Relaxed structures: YNbO4

In YNbO4, one Nb atom in 8 was replaced by Li, Ca or Au. All runs used one cell of 48 atoms, in which the atoms and the lattice relaxed.

YNbO4 (C2/c), relaxed in r2SCAN+D3(BJ):
{"group": "C2/c", "cell": {"a": 7.056, "b": 10.935, "c": 5.078, "beta": 131.73}, "sites": [["Nb", "4e", 0, 0.3923, 0.25], ["O", "8f", 0.1608, 0.289, 0.1625], ["O", "8f", 0.2465, 0.468, 0.7032], ["Y", "4e", 0, 0.1286, 0.75]]}

Li substituting for Nb in YNbO4 (C2/c), 1 in 8, spin-polarized, relaxed in r2SCAN:
{"group": "C2", "cell": {"a": 15.678, "b": 11.057, "c": 7.638, "beta": 115.9}, "sites": [["Li", "2b", 0, 0.9217, 0.5], ["Nb", "2a", 0, 0.4173, 0], ["Nb", "4c", 0.1218, 0.7065, 0.3934], ["Nb", "4c", 0.1247, 0.2075, 0.8727], ["Nb", "4c", 0.2496, 0.9211, 0.2564], ["O", "4c", 0.0011, 0.8326, 0.2492], ["O", "4c", 0.0092, 0.3436, 0.2356], ["O", "4c", 0.0226, 0.5982, 0.3263], ["O", "4c", 0.0241, 0.1036, 0.8154], ["O", "4c", 0.101, 0.5216, 0.0554], ["O", "4c", 0.1072, 0.0245, 0.5525], ["O", "4c", 0.1127, 0.7836, 0.1512], ["O", "4c", 0.1148, 0.2783, 0.6349], ["O", "4c", 0.1347, 0.2818, 0.1076], ["O", "4c", 0.1404, 0.7753, 0.6336], ["O", "4c", 0.1482, 0.5208, 0.6968], ["O", "4c", 0.1482, 0.0263, 0.1948], ["O", "4c", 0.2238, 0.6069, 0.4299], ["O", "4c", 0.2256, 0.1024, 0.9252], ["O", "4c", 0.2374, 0.8434, 0.0221], ["O", "4c", 0.239, 0.3493, 0.5066], ["Y", "2a", 0, 0.9505, 0], ["Y", "2b", 0, 0.4387, 0.5], ["Y", "4c", 0.1224, 0.6819, 0.8812], ["Y", "4c", 0.127, 0.1857, 0.3754], ["Y", "4c", 0.2499, 0.9411, 0.7552]]}

Li substituting for Nb in YNbO4 (C2/c), 1 in 8, spin-polarized, relaxed in PBEsol (doubtful):
{"group": "C2", "cell": {"a": 15.568, "b": 10.966, "c": 7.63, "beta": 116.11}, "sites": [["Li", "2b", 0, 0.9278, 0.5], ["Nb", "2a", 0, 0.4142, 0], ["Nb", "4c", 0.1212, 0.7094, 0.3931], ["Nb", "4c", 0.1243, 0.2079, 0.8721], ["Nb", "4c", 0.2497, 0.9189, 0.2564], ["O", "4c", 0.0035, 0.8299, 0.2461], ["O", "4c", 0.0085, 0.3415, 0.2375], ["O", "4c", 0.023, 0.5972, 0.3285], ["O", "4c", 0.0236, 0.1013, 0.8137], ["O", "4c", 0.1003, 0.5215, 0.0534], ["O", "4c", 0.109, 0.0298, 0.5607], ["O", "4c", 0.1167, 0.2802, 0.6354], ["O", "4c", 0.117, 0.7839, 0.1494], ["O", "4c", 0.133, 0.2814, 0.1069], ["O", "4c", 0.1392, 0.7777, 0.6338], ["O", "4c", 0.1483, 0.5216, 0.6974], ["O", "4c", 0.1483, 0.0264, 0.1952], ["O", "4c", 0.2227, 0.6061, 0.4274], ["O", "4c", 0.2262, 0.1016, 0.9277], ["O", "4c", 0.2387, 0.8422, 0.0209], ["O", "4c", 0.2402, 0.348, 0.5057], ["Y", "2a", 0, 0.9495, 0], ["Y", "2b", 0, 0.4387, 0.5], ["Y", "4c", 0.1212, 0.6816, 0.8785], ["Y", "4c", 0.1277, 0.1838, 0.378], ["Y", "4c", 0.2496, 0.9429, 0.7542]]}

Li substituting for Nb in YNbO4 (C2/c), 1 in 8, spin-polarized, relaxed in r2SCAN+D3(BJ):
{"group": "C2", "cell": {"a": 15.623, "b": 11.011, "c": 7.621, "beta": 115.91}, "sites": [["Li", "2b", 0, 0.9206, 0.5], ["Nb", "2a", 0, 0.4172, 0], ["Nb", "4c", 0.1222, 0.7065, 0.3937], ["Nb", "4c", 0.1248, 0.2078, 0.8729], ["Nb", "4c", 0.2496, 0.9209, 0.2565], ["O", "4c", 0.0013, 0.8329, 0.2499], ["O", "4c", 0.0087, 0.3433, 0.2357], ["O", "4c", 0.0227, 0.5978, 0.3255], ["O", "4c", 0.0241, 0.1031, 0.8149], ["O", "4c", 0.1011, 0.5221, 0.056], ["O", "4c", 0.1065, 0.0248, 0.553], ["O", "4c", 0.1128, 0.7838, 0.1508], ["O", "4c", 0.1153, 0.2789, 0.6349], ["O", "4c", 0.1343, 0.2821, 0.108], ["O", "4c", 0.1398, 0.7758, 0.6335], ["O", "4c", 0.1481, 0.5216, 0.6962], ["O", "4c", 0.1482, 0.0268, 0.1942], ["O", "4c", 0.2242, 0.6058, 0.4304], ["O", "4c", 0.2258, 0.1021, 0.9259], ["O", "4c", 0.2378, 0.8433, 0.0218], ["O", "4c", 0.2398, 0.3485, 0.5068], ["Y", "2a", 0, 0.9505, 0], ["Y", "2b", 0, 0.4389, 0.5], ["Y", "4c", 0.1223, 0.682, 0.8812], ["Y", "4c", 0.1268, 0.1854, 0.3755], ["Y", "4c", 0.2496, 0.9413, 0.7549]]}

Ca substituting for Nb in YNbO4 (C2/c), 1 in 8, spin-polarized, relaxed in r2SCAN:
{"group": "C2", "cell": {"a": 16.051, "b": 11.032, "c": 7.618, "beta": 116.81}, "sites": [["Ca", "2b", 0, 0.9189, 0.5], ["Nb", "2a", 0, 0.419, 0], ["Nb", "4c", 0.1177, 0.7054, 0.3775], ["Nb", "4c", 0.1207, 0.2021, 0.866], ["Nb", "4c", 0.2492, 0.9228, 0.2497], ["O", "4c", 0.004, 0.8252, 0.765], ["O", "4c", 0.0117, 0.342, 0.2353], ["O", "4c", 0.0201, 0.0974, 0.7979], ["O", "4c", 0.0216, 0.5954, 0.3226], ["O", "4c", 0.0999, 0.5229, 0.0562], ["O", "4c", 0.1116, 0.2805, 0.6359], ["O", "4c", 0.1223, 0.0392, 0.576], ["O", "4c", 0.1253, 0.7798, 0.1515], ["O", "4c", 0.1331, 0.2785, 0.1023], ["O", "4c", 0.1378, 0.7824, 0.6167], ["O", "4c", 0.1471, 0.025, 0.1885], ["O", "4c", 0.1493, 0.5221, 0.7021], ["O", "4c", 0.2211, 0.6071, 0.4365], ["O", "4c", 0.2232, 0.1016, 0.9199], ["O", "4c", 0.2324, 0.3526, 0.506], ["O", "4c", 0.2396, 0.845, 0.0158], ["Y", "2a", 0, 0.9411, 0], ["Y", "2b", 0, 0.4392, 0.5], ["Y", "4c", 0.1241, 0.6852, 0.8774], ["Y", "4c", 0.1304, 0.1883, 0.3766], ["Y", "4c", 0.2436, 0.4404, 0.2437]]}

Ca substituting for Nb in YNbO4 (C2/c), 1 in 8, spin-polarized, relaxed in PBEsol:
{"group": "C2", "cell": {"a": 15.929, "b": 10.94, "c": 7.587, "beta": 117.03}, "sites": [["Ca", "2b", 0, 0.9252, 0.5], ["Nb", "2a", 0, 0.4151, 0], ["Nb", "4c", 0.1181, 0.7088, 0.3777], ["Nb", "4c", 0.1186, 0.2023, 0.8617], ["Nb", "4c", 0.2494, 0.9201, 0.2489], ["O", "4c", 0.0028, 0.8255, 0.7623], ["O", "4c", 0.0117, 0.3397, 0.239], ["O", "4c", 0.0176, 0.0958, 0.795], ["O", "4c", 0.0223, 0.5957, 0.324], ["O", "4c", 0.0994, 0.5218, 0.0537], ["O", "4c", 0.1138, 0.2858, 0.6371], ["O", "4c", 0.124, 0.0462, 0.5927], ["O", "4c", 0.1273, 0.7804, 0.15], ["O", "4c", 0.1307, 0.2768, 0.1], ["O", "4c", 0.1378, 0.7843, 0.6186], ["O", "4c", 0.1472, 0.0245, 0.1872], ["O", "4c", 0.1499, 0.5244, 0.7034], ["O", "4c", 0.2201, 0.6034, 0.4358], ["O", "4c", 0.2236, 0.1005, 0.9217], ["O", "4c", 0.2347, 0.3491, 0.5065], ["O", "4c", 0.241, 0.8435, 0.014], ["Y", "2a", 0, 0.9392, 0], ["Y", "2b", 0, 0.4407, 0.5], ["Y", "4c", 0.1227, 0.6859, 0.8751], ["Y", "4c", 0.1314, 0.185, 0.3808], ["Y", "4c", 0.2441, 0.4406, 0.2458]]}

Ca substituting for Nb in YNbO4 (C2/c), 1 in 8, spin-polarized, relaxed in r2SCAN+D3(BJ):
{"group": "C2", "cell": {"a": 15.978, "b": 10.981, "c": 7.609, "beta": 116.83}, "sites": [["Ca", "2b", 0, 0.9185, 0.5], ["Nb", "2a", 0, 0.4185, 0], ["Nb", "4c", 0.1183, 0.706, 0.3777], ["Nb", "4c", 0.1208, 0.2028, 0.8663], ["Nb", "4c", 0.2493, 0.9221, 0.2499], ["O", "4c", 0.0036, 0.8254, 0.7646], ["O", "4c", 0.0111, 0.3418, 0.2358], ["O", "4c", 0.0201, 0.097, 0.7979], ["O", "4c", 0.0219, 0.5954, 0.3225], ["O", "4c", 0.0999, 0.5235, 0.0562], ["O", "4c", 0.1125, 0.281, 0.6358], ["O", "4c", 0.1219, 0.0401, 0.5771], ["O", "4c", 0.126, 0.7802, 0.1511], ["O", "4c", 0.1323, 0.2789, 0.1026], ["O", "4c", 0.1377, 0.7826, 0.6172], ["O", "4c", 0.1471, 0.0253, 0.1883], ["O", "4c", 0.1491, 0.5226, 0.7013], ["O", "4c", 0.2213, 0.6057, 0.4364], ["O", "4c", 0.2235, 0.1011, 0.9215], ["O", "4c", 0.2335, 0.3516, 0.5062], ["O", "4c", 0.2406, 0.8445, 0.0158], ["Y", "2a", 0, 0.9413, 0], ["Y", "2b", 0, 0.4394, 0.5], ["Y", "4c", 0.124, 0.6849, 0.877], ["Y", "4c", 0.1302, 0.1879, 0.3764], ["Y", "4c", 0.2437, 0.4407, 0.244]]}

Au substituting for Nb in YNbO4 (C2/c), 1 in 8, relaxed in r2SCAN:
{"group": "C2", "cell": {"a": 15.605, "b": 10.948, "c": 7.743, "beta": 116.72}, "sites": [["Au", "2b", 0, 0.8943, 0.5], ["Nb", "2a", 0, 0.416, 0], ["Nb", "4c", 0.1251, 0.7095, 0.366], ["Nb", "4c", 0.1258, 0.2095, 0.8762], ["Nb", "4c", 0.2493, 0.4157, 0.7491], ["O", "4c", 0.0054, 0.8501, 0.7549], ["O", "4c", 0.0082, 0.3463, 0.2371], ["O", "4c", 0.0237, 0.1073, 0.8238], ["O", "4c", 0.0241, 0.6039, 0.3171], ["O", "4c", 0.1013, 0.5225, 0.0559], ["O", "4c", 0.1017, 0.0182, 0.5605], ["O", "4c", 0.1176, 0.7781, 0.1342], ["O", "4c", 0.1184, 0.2817, 0.6392], ["O", "4c", 0.1215, 0.7805, 0.6015], ["O", "4c", 0.1349, 0.2794, 0.1139], ["O", "4c", 0.1486, 0.5239, 0.6921], ["O", "4c", 0.1506, 0.0228, 0.1965], ["O", "4c", 0.2265, 0.6019, 0.4276], ["O", "4c", 0.2277, 0.1041, 0.9323], ["O", "4c", 0.2412, 0.8463, 0.0127], ["O", "4c", 0.2464, 0.3421, 0.5158], ["Y", "2a", 0, 0.9493, 0], ["Y", "2b", 0, 0.443, 0.5], ["Y", "4c", 0.1231, 0.1799, 0.377], ["Y", "4c", 0.1237, 0.6829, 0.8757], ["Y", "4c", 0.2477, 0.9422, 0.7497]]}

Au substituting for Nb in YNbO4 (C2/c), 1 in 8, relaxed in PBEsol:
{"group": "C2", "cell": {"a": 15.5, "b": 10.875, "c": 7.727, "beta": 116.89}, "sites": [["Au", "2b", 0, 0.8946, 0.5], ["Nb", "2a", 0, 0.4139, 0], ["Nb", "4c", 0.1253, 0.7109, 0.366], ["Nb", "4c", 0.1258, 0.2107, 0.876], ["Nb", "4c", 0.2492, 0.4143, 0.7494], ["O", "4c", 0.0036, 0.8498, 0.7537], ["O", "4c", 0.0073, 0.3453, 0.2384], ["O", "4c", 0.0237, 0.1062, 0.8239], ["O", "4c", 0.0242, 0.6034, 0.3182], ["O", "4c", 0.101, 0.523, 0.0549], ["O", "4c", 0.1022, 0.0195, 0.5614], ["O", "4c", 0.1181, 0.7792, 0.1327], ["O", "4c", 0.1194, 0.2825, 0.6385], ["O", "4c", 0.1216, 0.7809, 0.6029], ["O", "4c", 0.1334, 0.2801, 0.1143], ["O", "4c", 0.1486, 0.5246, 0.6926], ["O", "4c", 0.1507, 0.0235, 0.1972], ["O", "4c", 0.2265, 0.6012, 0.4264], ["O", "4c", 0.2278, 0.1033, 0.9326], ["O", "4c", 0.2421, 0.8454, 0.0116], ["O", "4c", 0.2471, 0.3413, 0.515], ["Y", "2a", 0, 0.9498, 0], ["Y", "2b", 0, 0.4434, 0.5], ["Y", "4c", 0.1231, 0.1792, 0.3775], ["Y", "4c", 0.1236, 0.6823, 0.8755], ["Y", "4c", 0.2481, 0.9425, 0.75]]}

Au substituting for Nb in YNbO4 (C2/c), 1 in 8, relaxed in r2SCAN+D3(BJ):
{"group": "C2", "cell": {"a": 15.565, "b": 10.899, "c": 7.726, "beta": 116.76}, "sites": [["Au", "2b", 0, 0.8945, 0.5], ["Nb", "2a", 0, 0.4159, 0], ["Nb", "4c", 0.1252, 0.7093, 0.366], ["Nb", "4c", 0.1258, 0.2094, 0.8761], ["Nb", "4c", 0.2493, 0.4158, 0.7492], ["O", "4c", 0.0052, 0.8499, 0.7548], ["O", "4c", 0.0079, 0.3461, 0.2373], ["O", "4c", 0.0236, 0.1066, 0.8233], ["O", "4c", 0.0239, 0.6033, 0.3168], ["O", "4c", 0.1014, 0.5232, 0.0565], ["O", "4c", 0.1017, 0.0189, 0.561], ["O", "4c", 0.1179, 0.7785, 0.1342], ["O", "4c", 0.1186, 0.2819, 0.639], ["O", "4c", 0.1216, 0.7805, 0.6018], ["O", "4c", 0.1345, 0.2797, 0.114], ["O", "4c", 0.1486, 0.5246, 0.6917], ["O", "4c", 0.1505, 0.0235, 0.196], ["O", "4c", 0.2266, 0.6012, 0.4281], ["O", "4c", 0.2277, 0.1033, 0.9328], ["O", "4c", 0.2415, 0.846, 0.0126], ["O", "4c", 0.2465, 0.3419, 0.5155], ["Y", "2a", 0, 0.9493, 0], ["Y", "2b", 0, 0.443, 0.5], ["Y", "4c", 0.1231, 0.18, 0.3771], ["Y", "4c", 0.1238, 0.6829, 0.8757], ["Y", "4c", 0.2478, 0.9421, 0.7497]]}
